Relaxed structures from a DFT study of Au on C's site in C (Fd-3m)

They can include metastable forms, forms that only their symmetry keeps from distorting, and reference structures, such as a clean host or a free molecule. Many lattices were held, and may come from another functional.

A supercell with the defect (1 Au and 63 C atoms, charge -1, net moment 2 μB), relaxed in r2SCAN:
64
Lattice="0 0 7.1222 0 -7.1222 0 7.1222 0 0" pbc="T T T"
Au 0.447 -6.677 0.445
C 4.008 -6.677 0.445
C 2.268 -4.857 0.419
C 0.447 -3.116 0.445
C 4.008 -3.116 0.445
C 5.749 -1.375 0.419
C 5.749 -4.857 0.471
C 2.268 -1.375 0.471
C 3.122 -5.789 1.333
C 1.335 -4.002 1.333
C 4.869 -3.977 1.33
C 3.148 -2.255 1.33
C 6.681 -2.23 1.333
C 4.895 -0.443 1.333
C 6.472 -5.58 1.542
C 1.544 -0.652 1.542
C 3.999 -4.895 2.227
C 2.229 -3.125 2.227
C 5.787 -3.107 2.227
C 4.017 -1.337 2.227
C 2.268 -6.703 2.266
C 5.749 -6.651 2.266
C 0.421 -4.857 2.266
C 0.473 -1.375 2.266
C 1.335 -5.789 3.12
C 4.869 -5.792 3.146
C 3.114 -4.01 3.112
C 6.684 -3.977 3.146
C 1.332 -2.255 3.146
C 4.902 -2.222 3.112
C 3.148 -0.44 3.146
C 6.681 -0.443 3.12
C 0.447 -6.677 4.006
C 4.008 -6.677 4.006
C 2.229 -4.895 3.997
C 5.787 -4.895 4.015
C 0.447 -3.116 4.006
C 4.008 -3.116 4.006
C 2.229 -1.337 4.015
C 5.787 -1.337 3.997
C 3.148 -5.792 4.867
C 6.681 -5.789 4.893
C 1.332 -3.977 4.867
C 4.902 -4.01 4.9
C 6.684 -2.255 4.867
C 3.114 -2.222 4.9
C 1.335 -0.443 4.893
C 4.869 -0.44 4.867
C 2.268 -6.651 5.747
C 5.749 -6.703 5.747
C 0.473 -4.857 5.747
C 0.421 -1.375 5.747
C 4.017 -4.895 5.785
C 2.229 -3.107 5.785
C 5.787 -3.125 5.785
C 3.999 -1.337 5.785
C 1.544 -5.58 6.47
C 6.472 -0.652 6.47
C 4.895 -5.789 6.679
C 3.148 -3.977 6.682
C 6.681 -4.002 6.679
C 4.869 -2.255 6.682
C 1.335 -2.23 6.679
C 3.122 -0.443 6.679

A supercell with the defect (1 Au and 63 C atoms, charge -1, net moment 2 μB), relaxed in r2SCAN:
64
Lattice="0 0 7.1222 0 -7.1222 0 7.1222 0 0" pbc="T T T"
C 4.011 -6.679 0.441
C 2.265 -4.869 0.419
C 0.449 -3.119 0.441
C 4.005 -3.113 0.448
C 5.761 -1.373 0.419
Au 0.405 -6.635 0.485
C 5.738 -4.845 0.483
C 2.273 -1.381 0.459
C 3.122 -5.789 1.331
C 1.329 -4.004 1.335
C 4.86 -3.968 1.329
C 3.147 -2.255 1.324
C 6.681 -2.23 1.331
C 4.896 -0.437 1.335
C 1.543 -0.651 1.498
C 6.439 -5.547 1.573
C 3.996 -4.894 2.226
C 2.229 -3.126 2.221
C 5.786 -3.104 2.226
C 4.018 -1.337 2.221
C 2.265 -6.7 2.251
C 5.738 -6.636 2.274
C 0.406 -4.845 2.274
C 0.47 -1.373 2.251
C 1.329 -5.784 3.116
C 3.112 -4.009 3.11
C 1.333 -2.251 3.139
C 4.901 -2.22 3.11
C 3.143 -0.441 3.139
C 6.677 -0.437 3.116
C 4.86 -5.791 3.151
C 6.683 -3.968 3.151
C 0.449 -6.679 4
C 4.005 -6.671 4.006
C 2.229 -4.899 3.994
C 5.786 -4.894 4.015
C 0.441 -3.113 4.006
C 4.01 -3.118 4.002
C 2.232 -1.339 4.006
C 5.791 -1.337 3.994
C 3.147 -5.795 4.865
C 6.681 -5.789 4.89
C 1.333 -3.981 4.868
C 4.901 -4.009 4.9
C 6.687 -2.255 4.865
C 3.116 -2.224 4.896
C 1.338 -0.446 4.886
C 4.873 -0.441 4.868
C 2.273 -6.661 5.739
C 5.761 -6.7 5.746
C 0.47 -4.869 5.746
C 0.431 -1.381 5.739
C 4.018 -4.899 5.782
C 2.232 -3.113 5.78
C 5.791 -3.126 5.782
C 4.005 -1.339 5.78
C 1.543 -5.621 6.468
C 6.513 -0.651 6.468
C 4.896 -5.784 6.682
C 3.143 -3.981 6.679
C 6.677 -4.004 6.682
C 4.873 -2.251 6.679
C 1.338 -2.233 6.674
C 3.125 -0.446 6.674

A supercell with the defect (1 Au and 215 C atoms, charge -1, net moment 2 μB), relaxed in r2SCAN:
216
Lattice="0 0 10.6834 0 -10.6834 0 10.6834 0 0" pbc="T T T"
C 4.014 -10.24 0.443
C 7.562 -10.236 0.448
C 5.786 -8.455 0.446
C 2.269 -8.422 0.42
C 0.443 -6.672 0.448
C 4.024 -6.659 0.443
C 2.228 -4.898 0.445
C 5.785 -4.894 0.447
C 9.345 -4.895 0.446
C 0.447 -3.123 0.443
C 4.03 -3.14 0.447
C 7.549 -3.134 0.443
C 9.312 -1.378 0.42
C 5.788 -1.338 0.445
Au 0.402 -10.195 0.489
C 9.285 -8.395 0.486
C 7.537 -6.646 0.452
C 2.28 -1.39 0.463
C 3.127 -9.351 1.332
C 6.67 -9.343 1.34
C 1.327 -7.557 1.339
C 4.898 -7.562 1.337
C 8.402 -7.512 1.338
C 3.119 -5.784 1.337
C 6.662 -5.772 1.336
C 10.233 -5.78 1.34
C 1.338 -4.011 1.338
C 4.905 -4.015 1.335
C 8.452 -4.007 1.337
C 3.162 -2.272 1.332
C 6.674 -2.229 1.337
C 10.241 -2.236 1.332
C 4.902 -0.448 1.338
C 8.448 -0.437 1.339
C 1.546 -0.655 1.506
C 9.991 -9.101 1.583
C 5.786 -10.237 2.229
C 4.007 -8.458 2.225
C 7.543 -8.444 2.239
C 2.223 -6.675 2.226
C 5.781 -6.671 2.23
C 9.335 -6.653 2.239
C 0.444 -4.895 2.229
C 4.009 -4.899 2.228
C 7.561 -4.89 2.23
C 2.236 -3.134 2.232
C 5.789 -3.119 2.228
C 9.348 -3.116 2.225
C 4.024 -1.346 2.232
C 7.565 -1.332 2.226
C 2.269 -10.263 2.262
C 9.285 -10.197 2.289
C 0.404 -8.395 2.289
C 0.47 -1.378 2.262
C 1.327 -9.344 3.126
C 4.898 -9.346 3.121
C 3.112 -7.568 3.115
C 6.665 -7.56 3.124
C 1.334 -5.781 3.124
C 4.893 -5.786 3.118
C 8.45 -5.774 3.124
C 3.12 -4.013 3.121
C 6.676 -4.003 3.118
C 10.237 -4.007 3.121
C 4.904 -2.23 3.121
C 8.458 -2.222 3.115
C 6.671 -0.443 3.124
C 10.235 -0.437 3.126
C 8.402 -9.346 3.171
C 10.236 -7.512 3.171
C 1.337 -2.263 3.152
C 3.153 -0.447 3.152
C 0.443 -10.236 4.012
C 4.024 -10.24 4.025
C 7.537 -10.232 4.037
C 2.223 -8.457 4.009
C 5.781 -8.454 4.012
C 9.335 -8.444 4.031
C 4.004 -6.677 4.007
C 7.562 -6.672 4.011
C 0.439 -6.646 4.037
C 2.228 -4.898 4.01
C 5.786 -4.895 4.008
C 9.344 -4.89 4.012
C 0.447 -3.134 4.025
C 4.009 -3.118 4.008
C 7.567 -3.113 4.007
C 2.233 -1.343 4.02
C 5.788 -1.337 4.01
C 9.348 -1.332 4.009
C 3.119 -9.346 4.9
C 6.662 -9.347 4.912
C 10.233 -9.343 4.904
C 1.334 -7.56 4.903
C 4.893 -7.565 4.897
C 8.45 -7.56 4.909
C 3.116 -5.787 4.897
C 6.674 -5.784 4.899
C 10.238 -5.772 4.912
C 1.335 -4.014 4.905
C 4.897 -4.007 4.898
C 8.455 -4.003 4.897
C 3.12 -2.23 4.902
C 6.677 -2.225 4.897
C 10.237 -2.229 4.9
C 1.337 -0.446 4.899
C 4.904 -0.445 4.905
C 8.45 -0.443 4.903
C 2.228 -10.239 5.786
C 5.785 -10.237 5.789
C 9.345 -10.237 5.788
C 0.444 -8.455 5.788
C 4.009 -8.455 5.785
C 7.561 -8.454 5.793
C 2.228 -6.674 5.786
C 5.786 -6.675 5.788
C 9.344 -6.671 5.793
C 0.444 -4.894 5.789
C 4.007 -4.897 5.787
C 7.566 -4.895 5.788
C 2.229 -3.12 5.788
C 5.787 -3.117 5.787
C 9.345 -3.119 5.785
C 0.445 -1.338 5.786
C 4.01 -1.338 5.788
C 7.564 -1.337 5.786
C 1.338 -9.346 6.672
C 4.906 -9.348 6.668
C 8.452 -9.346 6.676
C 3.12 -7.563 6.67
C 6.676 -7.565 6.68
C 10.237 -7.562 6.676
C 1.335 -5.778 6.67
C 4.897 -5.786 6.677
C 8.455 -5.786 6.68
C 3.117 -4.006 6.677
C 6.676 -4.007 6.677
C 10.239 -4.015 6.668
C 1.337 -2.232 6.671
C 4.896 -2.227 6.677
C 8.453 -2.23 6.67
C 3.122 -0.447 6.671
C 6.668 -0.445 6.67
C 10.236 -0.448 6.672
C 4.03 -10.236 7.543
C 7.549 -10.24 7.55
C 2.236 -8.452 7.55
C 0.447 -6.659 7.55
C 0.443 -3.14 7.543
C 9.342 -1.346 7.55
C 0.447 -10.24 7.56
C 5.789 -8.455 7.565
C 9.348 -8.458 7.567
C 4.009 -6.675 7.565
C 7.567 -6.677 7.57
C 2.229 -4.896 7.564
C 5.787 -4.897 7.567
C 9.345 -4.899 7.565
C 4.007 -3.117 7.567
C 7.566 -3.118 7.565
C 2.228 -1.338 7.561
C 5.786 -1.338 7.564
C 3.163 -9.351 8.411
C 10.241 -9.351 8.447
C 1.337 -7.531 8.421
C 10.242 -2.272 8.411
C 1.339 -0.448 8.442
C 8.422 -0.447 8.421
C 6.674 -9.346 8.455
C 4.904 -7.563 8.454
C 8.458 -7.568 8.462
C 3.12 -5.781 8.453
C 6.677 -5.787 8.458
C 10.237 -5.784 8.455
C 1.337 -4.012 8.452
C 4.896 -4.006 8.457
C 8.453 -4.013 8.454
C 3.117 -2.227 8.457
C 6.672 -2.23 8.453
C 4.903 -0.447 8.452
C 9.312 -10.263 9.305
C 2.28 -10.22 9.293
C 5.788 -10.239 9.346
C 4.024 -8.452 9.338
C 0.47 -8.422 9.305
C 2.233 -6.663 9.34
C 5.788 -6.674 9.346
C 0.445 -4.898 9.346
C 4.01 -4.896 9.345
C 7.564 -4.898 9.346
C 2.228 -3.122 9.346
C 5.786 -3.12 9.345
C 9.342 -3.134 9.338
C 0.427 -1.39 9.294
C 4.013 -1.338 9.346
C 7.553 -1.343 9.34
C 7.565 -8.457 9.351
C 9.348 -6.675 9.351
C 1.546 -9.178 10.028
C 10.068 -0.655 10.028
C 4.902 -9.346 10.236
C 8.448 -9.344 10.246
C 6.671 -7.56 10.24
C 10.235 -7.557 10.246
C 3.153 -7.531 10.237
C 1.337 -5.784 10.237
C 4.904 -5.778 10.239
C 8.45 -5.781 10.24
C 3.122 -4.012 10.237
C 6.668 -4.014 10.239
C 10.236 -4.011 10.236
C 8.422 -2.263 10.237
C 1.339 -2.241 10.235
C 4.903 -2.232 10.237
C 3.132 -0.448 10.235
C 6.674 -0.446 10.237

A supercell with the defect (1 Au and 63 C atoms, charge -1, net moment 2 μB), relaxed in HSE06:
64
Lattice="0 0 7.0868 0 -7.0868 0 7.0868 0 0" pbc="T T T"
C 3.988 -6.644 0.444
C 2.25 -4.842 0.424
C 0.443 -3.102 0.444
C 5.728 -1.364 0.424
Au 0.398 -6.599 0.488
C 5.703 -4.818 0.483
C 3.981 -3.095 0.451
C 2.259 -1.373 0.459
C 3.102 -5.758 1.33
C 1.319 -3.982 1.334
C 4.832 -3.946 1.328
C 3.127 -2.241 1.324
C 6.644 -2.216 1.33
C 4.868 -0.433 1.334
C 1.533 -0.647 1.497
C 6.4 -5.514 1.573
C 2.25 -6.663 2.246
C 3.973 -4.867 2.22
C 2.214 -3.107 2.215
C 5.753 -3.087 2.22
C 0.462 -1.364 2.246
C 3.993 -1.328 2.215
C 5.703 -6.604 2.27
C 0.403 -4.818 2.27
C 1.319 -5.753 3.105
C 4.832 -5.759 3.141
C 3.092 -3.986 3.101
C 6.645 -3.946 3.141
C 1.323 -2.238 3.128
C 4.872 -2.207 3.101
C 3.124 -0.437 3.128
C 6.639 -0.433 3.105
C 0.443 -6.644 3.986
C 3.981 -6.637 3.992
C 2.214 -4.872 3.98
C 5.753 -4.867 4
C 0.436 -3.095 3.992
C 3.986 -3.1 3.987
C 2.217 -1.331 3.991
C 5.758 -1.328 3.98
C 3.127 -5.764 4.846
C 1.323 -3.959 4.849
C 6.649 -2.241 4.846
C 4.845 -0.437 4.85
C 6.644 -5.758 4.871
C 4.872 -3.986 4.881
C 3.097 -2.211 4.876
C 1.328 -0.442 4.868
C 5.728 -6.663 5.723
C 2.259 -6.628 5.714
C 0.462 -4.842 5.723
C 0.427 -1.373 5.714
C 3.993 -4.872 5.759
C 2.217 -3.096 5.756
C 5.758 -3.107 5.759
C 3.982 -1.331 5.756
C 1.533 -5.59 6.44
C 6.476 -0.647 6.44
C 1.328 -2.219 6.646
C 3.105 -0.442 6.646
C 4.868 -5.753 6.654
C 3.124 -3.959 6.65
C 6.639 -3.982 6.654
C 4.845 -2.238 6.65

A supercell with the defect (1 Au and 63 C atoms, charge -1, net moment 2 μB), relaxed in PBEsol:
64
Lattice="0 0 7.1099 0 -7.1099 0 7.1099 0 0" pbc="T T T"
C 4.001 -6.665 0.445
C 2.257 -4.858 0.426
C 0.444 -3.112 0.445
C 5.747 -1.368 0.426
Au 0.4 -6.621 0.489
C 5.723 -4.835 0.484
C 3.994 -3.106 0.453
C 2.265 -1.376 0.46
C 3.112 -5.776 1.334
C 1.324 -3.995 1.339
C 4.848 -3.959 1.333
C 3.137 -2.248 1.329
C 6.665 -2.224 1.334
C 4.884 -0.435 1.339
C 1.538 -0.649 1.503
C 6.423 -5.534 1.576
C 3.986 -4.884 2.227
C 2.221 -3.118 2.222
C 5.772 -3.098 2.227
C 4.006 -1.333 2.222
C 2.257 -6.684 2.253
C 5.723 -6.627 2.276
C 0.406 -4.835 2.276
C 0.463 -1.368 2.253
C 1.324 -5.772 3.115
C 3.103 -3.999 3.111
C 1.328 -2.245 3.139
C 4.888 -2.214 3.111
C 3.134 -0.439 3.139
C 6.661 -0.435 3.115
C 4.848 -5.777 3.151
C 6.666 -3.959 3.151
C 0.444 -6.665 3.999
C 3.994 -6.657 4.005
C 2.221 -4.888 3.993
C 5.772 -4.884 4.013
C 0.436 -3.106 4.005
C 3.999 -3.11 4
C 2.224 -1.335 4.004
C 5.777 -1.333 3.993
C 3.137 -5.782 4.862
C 6.665 -5.776 4.887
C 1.328 -3.972 4.865
C 4.888 -3.999 4.896
C 3.107 -2.218 4.892
C 6.67 -2.248 4.862
C 1.332 -0.443 4.884
C 4.86 -0.439 4.865
C 2.265 -6.65 5.734
C 5.747 -6.684 5.742
C 0.463 -4.858 5.742
C 0.429 -1.376 5.734
C 4.006 -4.888 5.778
C 2.224 -3.106 5.775
C 5.777 -3.118 5.778
C 3.995 -1.335 5.775
C 1.538 -5.608 6.461
C 6.496 -0.649 6.461
C 4.884 -5.772 6.675
C 3.134 -3.972 6.672
C 6.661 -3.995 6.675
C 1.332 -2.226 6.667
C 4.86 -2.245 6.672
C 3.115 -0.443 6.667
